Relaxed structures: Zn4S2SeTe

In Zn4S2SeTe, every Zn atom was replaced by Mg, Cd or Hg. Each began in the structure of Zn4S2SeTe, and the atoms and the lattice relaxed within its symmetry.

Mg4S2SeTe (P3m1), relaxed in r2SCAN (VASP):
{"group": "P3m1", "cell": {"a": 4.203, "c": 27.167}, "sites": [["Mg", "1b", "1/3", "2/3", 0.1172], ["Mg", "1b", "1/3", "2/3", 0.3889], ["Mg", "1b", "1/3", "2/3", 0.6284], ["Mg", "1b", "1/3", "2/3", 0.8566], ["Mg", "1c", "2/3", "1/3", 0.0031], ["Mg", "1c", "2/3", "1/3", 0.2637], ["Mg", "1c", "2/3", "1/3", 0.503], ["Mg", "1c", "2/3", "1/3", 0.7422], ["S", "1b", "1/3", "2/3", 0.0271], ["S", "1b", "1/3", "2/3", 0.7665], ["S", "1c", "2/3", "1/3", 0.413], ["S", "1c", "2/3", "1/3", 0.6523], ["Se", "1b", "1/3", "2/3", 0.2939], ["Se", "1b", "1/3", "2/3", 0.5334], ["Te", "1c", "2/3", "1/3", 0.1606], ["Te", "1c", "2/3", "1/3", 0.8999]]}

Mg4S2SeTe (P3m1), relaxed in PBEsol (VASP):
{"group": "P3m1", "cell": {"a": 4.202, "c": 27.031}, "sites": [["Mg", "1b", "1/3", "2/3", 0.1169], ["Mg", "1b", "1/3", "2/3", 0.3895], ["Mg", "1b", "1/3", "2/3", 0.629], ["Mg", "1b", "1/3", "2/3", 0.8563], ["Mg", "1c", "2/3", "1/3", 0.0034], ["Mg", "1c", "2/3", "1/3", 0.264], ["Mg", "1c", "2/3", "1/3", 0.5032], ["Mg", "1c", "2/3", "1/3", 0.7424], ["S", "1b", "1/3", "2/3", 0.0265], ["S", "1b", "1/3", "2/3", 0.7658], ["S", "1c", "2/3", "1/3", 0.4128], ["S", "1c", "2/3", "1/3", 0.6521], ["Se", "1b", "1/3", "2/3", 0.2941], ["Se", "1b", "1/3", "2/3", 0.5336], ["Te", "1c", "2/3", "1/3", 0.1606], ["Te", "1c", "2/3", "1/3", 0.8999]]}

Cd4S2SeTe (P3m1), relaxed in r2SCAN (VASP):
{"group": "P3m1", "cell": {"a": 4.325, "c": 28.246}, "sites": [["Cd", "1b", "1/3", "2/3", 0.1178], ["Cd", "1b", "1/3", "2/3", 0.3863], ["Cd", "1b", "1/3", "2/3", 0.6282], ["Cd", "1b", "1/3", "2/3", 0.8595], ["Cd", "1c", "2/3", "1/3", 0.002], ["Cd", "1c", "2/3", "1/3", 0.2602], ["Cd", "1c", "2/3", "1/3", 0.5022], ["Cd", "1c", "2/3", "1/3", 0.744], ["S", "1b", "1/3", "2/3", 0.0278], ["S", "1b", "1/3", "2/3", 0.7695], ["S", "1c", "2/3", "1/3", 0.4118], ["S", "1c", "2/3", "1/3", 0.6536], ["Se", "1b", "1/3", "2/3", 0.2919], ["Se", "1b", "1/3", "2/3", 0.5338], ["Te", "1c", "2/3", "1/3", 0.1599], ["Te", "1c", "2/3", "1/3", 0.9015]]}

Cd4S2SeTe (P3m1), relaxed in PBEsol (VASP):
{"group": "P3m1", "cell": {"a": 4.282, "c": 28.068}, "sites": [["Cd", "1b", "1/3", "2/3", 0.1174], ["Cd", "1b", "1/3", "2/3", 0.3866], ["Cd", "1b", "1/3", "2/3", 0.6282], ["Cd", "1b", "1/3", "2/3", 0.8592], ["Cd", "1c", "2/3", "1/3", 0.0019], ["Cd", "1c", "2/3", "1/3", 0.2603], ["Cd", "1c", "2/3", "1/3", 0.5021], ["Cd", "1c", "2/3", "1/3", 0.7439], ["S", "1b", "1/3", "2/3", 0.0278], ["S", "1b", "1/3", "2/3", 0.7696], ["S", "1c", "2/3", "1/3", 0.4117], ["S", "1c", "2/3", "1/3", 0.6536], ["Se", "1b", "1/3", "2/3", 0.292], ["Se", "1b", "1/3", "2/3", 0.5339], ["Te", "1c", "2/3", "1/3", 0.1601], ["Te", "1c", "2/3", "1/3", 0.9017]]}

Hg4S2SeTe (P3m1), relaxed in r2SCAN (VASP):
{"group": "P3m1", "cell": {"a": 4.353, "c": 28.575}, "sites": [["Hg", "1b", "1/3", "2/3", 0.1176], ["Hg", "1b", "1/3", "2/3", 0.3858], ["Hg", "1b", "1/3", "2/3", 0.6281], ["Hg", "1b", "1/3", "2/3", 0.8601], ["Hg", "1c", "2/3", "1/3", 0.0011], ["Hg", "1c", "2/3", "1/3", 0.2589], ["Hg", "1c", "2/3", "1/3", 0.5019], ["Hg", "1c", "2/3", "1/3", 0.7445], ["S", "1b", "1/3", "2/3", 0.0284], ["S", "1b", "1/3", "2/3", 0.7708], ["S", "1c", "2/3", "1/3", 0.4116], ["S", "1c", "2/3", "1/3", 0.6541], ["Se", "1b", "1/3", "2/3", 0.2914], ["Se", "1b", "1/3", "2/3", 0.534], ["Te", "1c", "2/3", "1/3", 0.1597], ["Te", "1c", "2/3", "1/3", 0.902]]}

Hg4S2SeTe (P3m1), relaxed in PBEsol (VASP):
{"group": "P3m1", "cell": {"a": 4.314, "c": 28.347}, "sites": [["Hg", "1b", "1/3", "2/3", 0.1172], ["Hg", "1b", "1/3", "2/3", 0.3861], ["Hg", "1b", "1/3", "2/3", 0.6283], ["Hg", "1b", "1/3", "2/3", 0.8599], ["Hg", "1c", "2/3", "1/3", 0.0015], ["Hg", "1c", "2/3", "1/3", 0.259], ["Hg", "1c", "2/3", "1/3", 0.5018], ["Hg", "1c", "2/3", "1/3", 0.7445], ["S", "1b", "1/3", "2/3", 0.0281], ["S", "1b", "1/3", "2/3", 0.7708], ["S", "1c", "2/3", "1/3", 0.4115], ["S", "1c", "2/3", "1/3", 0.6541], ["Se", "1b", "1/3", "2/3", 0.2914], ["Se", "1b", "1/3", "2/3", 0.534], ["Te", "1c", "2/3", "1/3", 0.1597], ["Te", "1c", "2/3", "1/3", 0.9021]]}
